Relaxed structures: NiAlF5

In NiAlF5, one Al atom in 4 was replaced by Si or Ge. All runs used one cell of 28 atoms, in which the atoms and the lattice relaxed.

NiAlF5 (C2/m), spin-polarized, relaxed in PBEsol (Quantum ESPRESSO):
{"group": "C2/m", "cell": {"a": 7.06, "b": 7.386, "c": 3.506, "beta": 119.77}, "sites": [["Al", "2b", 0, 0.5, 0], ["F", "2d", 0, 0.5, 0.5], ["F", "4g", 0, 0.2576, 0], ["F", "4i", 0.1985, 0, 0.6986], ["Ni", "2a", 0, 0, 0]]}

Si substituting for Al in NiAlF5 (C2/m), 1 in 4, spin-polarized, relaxed in PBEsol (Quantum ESPRESSO):
{"group": "C2/m", "cell": {"a": 12.322, "b": 7.378, "c": 7.045, "beta": 90.27}, "sites": [["Al", "2c", 0, 0, 0.5], ["Al", "4i", 0.2488, 0.5, 0.2553], ["F", "4g", 0, 0.273, 0], ["F", "4h", 0, 0.2407, 0.5], ["F", "4i", 0.0611, 0.5, 0.7844], ["F", "4i", 0.0614, 0, 0.2628], ["F", "4i", 0.1251, 0.5, 0.1048], ["F", "4i", 0.1336, 0, 0.5989], ["F", "4i", 0.1668, 0.5, 0.4711], ["F", "4i", 0.1693, 0, 0.9619], ["F", "8j", 0.2453, 0.2583, 0.2483], ["Ni", "2a", 0, 0, 0], ["Ni", "2d", 0, 0.5, 0.5], ["Ni", "4i", 0.2395, 0, 0.2496], ["Si", "2b", 0, 0.5, 0]]}

Ge substituting for Al in NiAlF5 (C2/m), 1 in 4, spin-polarized, relaxed in PBEsol (Quantum ESPRESSO):
{"group": "C2/m", "cell": {"a": 12.332, "b": 7.424, "c": 7.178, "beta": 90.73}, "sites": [["Al", "2c", 0, 0, 0.5], ["Al", "4i", 0.2482, 0, 0.2563], ["F", "4g", 0, 0.2618, 0], ["F", "4h", 0, 0.2394, 0.5], ["F", "4i", 0.062, 0.5, 0.2301], ["F", "4i", 0.0623, 0, 0.736], ["F", "4i", 0.1345, 0, 0.4067], ["F", "4i", 0.1362, 0.5, 0.9053], ["F", "4i", 0.1618, 0, 0.047], ["F", "4i", 0.1628, 0.5, 0.5415], ["F", "8j", 0.2483, 0.2571, 0.7511], ["Ge", "2b", 0, 0.5, 0], ["Ni", "2a", 0, 0, 0], ["Ni", "2d", 0, 0.5, 0.5], ["Ni", "4i", 0.2365, 0, 0.75]]}
